Relaxed structures: Pb3SnO4

In Pb3SnO4, one Sn atom in 4 was replaced by Cu, Ag or Sb. All runs used one cell of 32 atoms, in which the atoms and the lattice relaxed.

Cu substituting for Sn in Pb3SnO4 (P4mm), 1 in 4, spin-polarized, relaxed in rev-vdW-DF2 (VASP):
{"group": "I4mm", "cell": {"a": 7.942, "c": 19.975}, "sites": [["Cu", "2a", 0, 0, 0.2697], ["O", "8d", 0, 0.2472, 0.2557], ["O", "8d", 0, 0.2494, 0.5], ["O", "8d", 0, 0.2503, 0.999], ["O", "8d", 0, 0.2505, 0.756], ["Pb", "2a", 0, 0, 0.0582], ["Pb", "2a", 0, 0, 0.5596], ["Pb", "4b", 0, 0.5, 0.0589], ["Pb", "8c", 0.2494, 0.2494, 0.4373], ["Pb", "8c", 0.2498, 0.2498, 0.6932], ["Sn", "2a", 0, 0, 0.81], ["Sn", "4b", 0, 0.5, 0.3099]]}

Ag substituting for Sn in Pb3SnO4 (P4mm), 1 in 4, relaxed in rev-vdW-DF2 (VASP):
{"group": "I4mm", "cell": {"a": 7.982, "c": 19.753}, "sites": [["Ag", "2a", 0, 0, 0.3024], ["O", "8d", 0, 0.2417, 0.7598], ["O", "8d", 0, 0.2494, 0.4972], ["O", "8d", 0, 0.2498, 0.9973], ["O", "8d", 0, 0.2721, 0.2514], ["Pb", "2a", 0, 0, 0.0572], ["Pb", "2a", 0, 0, 0.5574], ["Pb", "4b", 0, 0.5, 0.0572], ["Pb", "8c", 0.2486, 0.2486, 0.6947], ["Pb", "8c", 0.2495, 0.2495, 0.9346], ["Sn", "2a", 0, 0, 0.8114], ["Sn", "4b", 0, 0.5, 0.3084]]}

Sb substituting for Sn in Pb3SnO4 (P4mm), 1 in 4, relaxed in rev-vdW-DF2 (VASP):
{"group": "I4mm", "cell": {"a": 7.941, "c": 19.666}, "sites": [["O", "8d", 0, 0.2394, 0.2559], ["O", "8d", 0, 0.2497, 0.4999], ["O", "8d", 0, 0.2501, 0.9996], ["O", "8d", 0, 0.2551, 0.7523], ["Pb", "2a", 0, 0, 0.0606], ["Pb", "2a", 0, 0, 0.5605], ["Pb", "4b", 0, 0.5, 0.0605], ["Pb", "8c", 0.2493, 0.2493, 0.6875], ["Pb", "8c", 0.2497, 0.2497, 0.9365], ["Sb", "2a", 0, 0, 0.3039], ["Sn", "2a", 0, 0, 0.8075], ["Sn", "4b", 0, 0.5, 0.3099]]}
